Relaxed structures: AgAlSe2

In AgAlSe2, one Ag atom in 10 was replaced by Zn, Cd or Pb. All runs used one cell of 40 atoms, in which the atoms and the lattice relaxed.

AgAlSe2 (I-42d), relaxed in SOGGA (VASP):
{"group": "I-42d", "cell": {"a": 5.888, "c": 10.991}, "sites": [["Ag", "4a", 0, 0, 0], ["Al", "4b", 0, 0, 0.5], ["Se", "8d", 0.2213, 0.75, 0.625]]}

Zn substituting for Ag in AgAlSe2 (I-42d), 1 in 10, relaxed in r2SCAN (our DFT code):
{"group": "I-4", "cell": {"a": 13.381, "c": 11.039}, "sites": [["Ag", "2d", 0, 0.5, 0.75], ["Ag", "8g", 0.098, 0.6987, 0.5027], ["Ag", "8g", 0.101, 0.1989, 0.2481], ["Al", "2b", 0, 0, 0.5], ["Al", "2c", 0, 0.5, 0.25], ["Al", "8g", 0.1, 0.7009, 0.0018], ["Al", "8g", 0.1015, 0.1982, 0.7485], ["Se", "8g", 0.0357, 0.3573, 0.1249], ["Se", "8g", 0.0394, 0.8417, 0.8804], ["Se", "8g", 0.0561, 0.8636, 0.3763], ["Se", "8g", 0.0673, 0.3428, 0.6269], ["Se", "8g", 0.2358, 0.7574, 0.1258], ["Zn", "2a", 0, 0, 0]]}

Zn substituting for Ag in AgAlSe2 (I-42d), 1 in 10, relaxed in PBEsol (our DFT code):
{"group": "I-4", "cell": {"a": 13.169, "c": 11.144}, "sites": [["Ag", "2d", 0, 0.5, 0.75], ["Ag", "8g", 0.098, 0.6986, 0.5029], ["Ag", "8g", 0.1002, 0.1983, 0.2467], ["Al", "2b", 0, 0, 0.5], ["Al", "2c", 0, 0.5, 0.25], ["Al", "8g", 0.1006, 0.7007, 0.0026], ["Al", "8g", 0.102, 0.1981, 0.7482], ["Se", "8g", 0.0387, 0.356, 0.1247], ["Se", "8g", 0.0407, 0.8439, 0.8804], ["Se", "8g", 0.0544, 0.8605, 0.3765], ["Se", "8g", 0.0645, 0.3444, 0.6268], ["Se", "8g", 0.2395, 0.7554, 0.1267], ["Zn", "2a", 0, 0, 0]]}

Zn substituting for Ag in AgAlSe2 (I-42d), 1 in 10, relaxed in SOGGA (VASP):
{"group": "I-4", "cell": {"a": 13.124, "c": 11.097}, "sites": [["Ag", "2d", 0, 0.5, 0.75], ["Ag", "8g", 0.0981, 0.6986, 0.5031], ["Ag", "8g", 0.1002, 0.1981, 0.2466], ["Al", "2b", 0, 0, 0.5], ["Al", "2c", 0, 0.5, 0.25], ["Al", "8g", 0.1006, 0.7006, 0.0028], ["Al", "8g", 0.1021, 0.1981, 0.7481], ["Se", "8g", 0.0393, 0.3558, 0.1247], ["Se", "8g", 0.0408, 0.8442, 0.8803], ["Se", "8g", 0.0541, 0.8598, 0.3766], ["Se", "8g", 0.0641, 0.3447, 0.6269], ["Se", "8g", 0.24, 0.755, 0.1268], ["Zn", "2a", 0, 0, 0]]}

Zn substituting for Ag in AgAlSe2 (I-42d), 1 in 10, relaxed in r2SCAN+rVV10 (our DFT code):
{"group": "I-4", "cell": {"a": 13.321, "c": 10.975}, "sites": [["Ag", "2d", 0, 0.5, 0.75], ["Ag", "8g", 0.0979, 0.6986, 0.5031], ["Ag", "8g", 0.1012, 0.1988, 0.2478], ["Al", "2b", 0, 0, 0.5], ["Al", "2c", 0, 0.5, 0.25], ["Al", "8g", 0.1, 0.701, 0.0018], ["Al", "8g", 0.1017, 0.198, 0.7484], ["Se", "8g", 0.0363, 0.3571, 0.1249], ["Se", "8g", 0.0394, 0.8423, 0.8804], ["Se", "8g", 0.0556, 0.8629, 0.3764], ["Se", "8g", 0.067, 0.3431, 0.6271], ["Se", "8g", 0.2363, 0.7572, 0.1257], ["Zn", "2a", 0, 0, 0]]}

Cd substituting for Ag in AgAlSe2 (I-42d), 1 in 10, relaxed in r2SCAN (our DFT code):
{"group": "I-4", "cell": {"a": 13.476, "c": 11.0}, "sites": [["Ag", "2d", 0, 0.5, 0.75], ["Ag", "8g", 0.0997, 0.7987, 0.2483], ["Ag", "8g", 0.1002, 0.2995, 0.9991], ["Al", "2a", 0, 0, 0], ["Al", "2c", 0, 0.5, 0.25], ["Al", "8g", 0.0998, 0.3018, 0.4976], ["Al", "8g", 0.1014, 0.7993, 0.753], ["Cd", "2b", 0, 0, 0.5], ["Se", "8g", 0.0361, 0.6422, 0.3746], ["Se", "8g", 0.0432, 0.1675, 0.6279], ["Se", "8g", 0.0573, 0.135, 0.1244], ["Se", "8g", 0.0647, 0.657, 0.8758], ["Se", "8g", 0.2345, 0.2419, 0.3748]]}

Cd substituting for Ag in AgAlSe2 (I-42d), 1 in 10, relaxed in PBEsol (our DFT code):
{"group": "I-4", "cell": {"a": 13.252, "c": 11.119}, "sites": [["Ag", "2d", 0, 0.5, 0.75], ["Ag", "8g", 0.0993, 0.2012, 0.2506], ["Ag", "8g", 0.0997, 0.7005, 0.5012], ["Al", "2b", 0, 0, 0.5], ["Al", "2c", 0, 0.5, 0.25], ["Al", "8g", 0.1001, 0.698, 0.0029], ["Al", "8g", 0.1021, 0.2005, 0.7468], ["Cd", "2a", 0, 0, 0], ["Se", "8g", 0.0392, 0.3566, 0.1251], ["Se", "8g", 0.0446, 0.8351, 0.8721], ["Se", "8g", 0.0555, 0.8618, 0.3757], ["Se", "8g", 0.062, 0.3447, 0.6247], ["Se", "8g", 0.2381, 0.7561, 0.1255]]}

Cd substituting for Ag in AgAlSe2 (I-42d), 1 in 10, relaxed in SOGGA (VASP):
{"group": "I-4", "cell": {"a": 13.208, "c": 11.073}, "sites": [["Ag", "2d", 0, 0.5, 0.75], ["Ag", "8g", 0.0993, 0.2013, 0.2506], ["Ag", "8g", 0.0997, 0.7006, 0.5011], ["Al", "2b", 0, 0, 0.5], ["Al", "2c", 0, 0.5, 0.25], ["Al", "8g", 0.1, 0.6979, 0.003], ["Al", "8g", 0.1022, 0.2005, 0.7467], ["Cd", "2a", 0, 0, 0], ["Se", "8g", 0.0399, 0.3563, 0.1251], ["Se", "8g", 0.045, 0.8352, 0.8718], ["Se", "8g", 0.0552, 0.8613, 0.3757], ["Se", "8g", 0.0614, 0.345, 0.6247], ["Se", "8g", 0.2386, 0.7559, 0.1254]]}

Cd substituting for Ag in AgAlSe2 (I-42d), 1 in 10, relaxed in r2SCAN+rVV10 (our DFT code):
{"group": "I-4", "cell": {"a": 13.419, "c": 10.933}, "sites": [["Ag", "2d", 0, 0.5, 0.75], ["Ag", "8g", 0.0998, 0.7987, 0.2485], ["Ag", "8g", 0.1001, 0.2993, 0.999], ["Al", "2a", 0, 0, 0], ["Al", "2c", 0, 0.5, 0.25], ["Al", "8g", 0.0997, 0.3018, 0.4976], ["Al", "8g", 0.1015, 0.7993, 0.7531], ["Cd", "2b", 0, 0, 0.5], ["Se", "8g", 0.0367, 0.6424, 0.3746], ["Se", "8g", 0.0434, 0.1672, 0.628], ["Se", "8g", 0.0569, 0.1355, 0.1245], ["Se", "8g", 0.0642, 0.6567, 0.8758], ["Se", "8g", 0.235, 0.2422, 0.3748]]}

Pb substituting for Ag in AgAlSe2 (I-42d), 1 in 10, relaxed in r2SCAN (our DFT code):
{"group": "I-4", "cell": {"a": 13.652, "c": 10.788}, "sites": [["Ag", "2d", 0, 0.5, 0.75], ["Ag", "8g", 0.0958, 0.8011, 0.2519], ["Ag", "8g", 0.1062, 0.2944, 0.0027], ["Al", "2a", 0, 0, 0], ["Al", "2c", 0, 0.5, 0.25], ["Al", "8g", 0.1001, 0.796, 0.7517], ["Al", "8g", 0.1014, 0.3096, 0.495], ["Pb", "2b", 0, 0, 0.5], ["Se", "8g", 0.0369, 0.6409, 0.374], ["Se", "8g", 0.0478, 0.1835, 0.6324], ["Se", "8g", 0.0577, 0.6588, 0.8797], ["Se", "8g", 0.059, 0.1318, 0.128], ["Se", "8g", 0.2336, 0.2445, 0.3714]]}

Pb substituting for Ag in AgAlSe2 (I-42d), 1 in 10, relaxed in PBEsol (our DFT code):
{"group": "I-4", "cell": {"a": 13.402, "c": 10.986}, "sites": [["Ag", "2d", 0, 0.5, 0.75], ["Ag", "8g", 0.0962, 0.2012, 0.2493], ["Ag", "8g", 0.104, 0.7056, 0.4967], ["Al", "2b", 0, 0, 0.5], ["Al", "2c", 0, 0.5, 0.25], ["Al", "8g", 0.101, 0.691, 0.0046], ["Al", "8g", 0.1023, 0.2048, 0.7472], ["Pb", "2a", 0, 0, 0], ["Se", "8g", 0.0402, 0.3579, 0.1251], ["Se", "8g", 0.0493, 0.8189, 0.8641], ["Se", "8g", 0.0556, 0.3439, 0.6213], ["Se", "8g", 0.0572, 0.8649, 0.3716], ["Se", "8g", 0.2375, 0.7538, 0.1263]]}

Pb substituting for Ag in AgAlSe2 (I-42d), 1 in 10, relaxed in SOGGA (VASP):
{"group": "I-4", "cell": {"a": 13.376, "c": 10.89}, "sites": [["Ag", "2d", 0, 0.5, 0.75], ["Ag", "8g", 0.0949, 0.8002, 0.2526], ["Ag", "8g", 0.1057, 0.2931, 0.003], ["Al", "2a", 0, 0, 0], ["Al", "2c", 0, 0.5, 0.25], ["Al", "8g", 0.1011, 0.3105, 0.4948], ["Al", "8g", 0.1019, 0.7948, 0.7521], ["Pb", "2b", 0, 0, 0.5], ["Se", "8g", 0.0415, 0.642, 0.3751], ["Se", "8g", 0.0496, 0.182, 0.6347], ["Se", "8g", 0.0538, 0.6563, 0.879], ["Se", "8g", 0.0573, 0.1351, 0.1288], ["Se", "8g", 0.2374, 0.2478, 0.3719]]}

Pb substituting for Ag in AgAlSe2 (I-42d), 1 in 10, relaxed in r2SCAN+rVV10 (our DFT code):
{"group": "I-4", "cell": {"a": 13.608, "c": 10.686}, "sites": [["Ag", "2d", 0, 0.5, 0.75], ["Ag", "8g", 0.0949, 0.8022, 0.253], ["Ag", "8g", 0.1073, 0.2939, 0.0026], ["Al", "2a", 0, 0, 0], ["Al", "2c", 0, 0.5, 0.25], ["Al", "8g", 0.0999, 0.7957, 0.7514], ["Al", "8g", 0.1015, 0.3104, 0.4944], ["Pb", "2b", 0, 0, 0.5], ["Se", "8g", 0.0379, 0.6411, 0.374], ["Se", "8g", 0.0481, 0.1837, 0.6318], ["Se", "8g", 0.0565, 0.6586, 0.8802], ["Se", "8g", 0.0592, 0.1321, 0.128], ["Se", "8g", 0.2339, 0.2456, 0.3701]]}
